Relaxed structures: MgCo6Ge6

In MgCo6Ge6, every Ge atom was replaced by Si, Ga or Sn. Each began in the structure of MgCo6Ge6, and the atoms and the lattice relaxed within its symmetry.

MgCo6Si6 (P6/mmm), held on the lattice of MgCo6Ge6, relaxed in PBEsol (VASP):
{"group": "P6/mmm", "cell": {"a": 4.993, "c": 7.624}, "sites": [["Co", "6i", 0, 0.5, 0.2512], ["Mg", "1a", 0, 0, 0], ["Si", "2c", "1/3", "2/3", 0], ["Si", "2d", "1/3", "2/3", 0.5], ["Si", "2e", 0, 0, 0.3422]]}
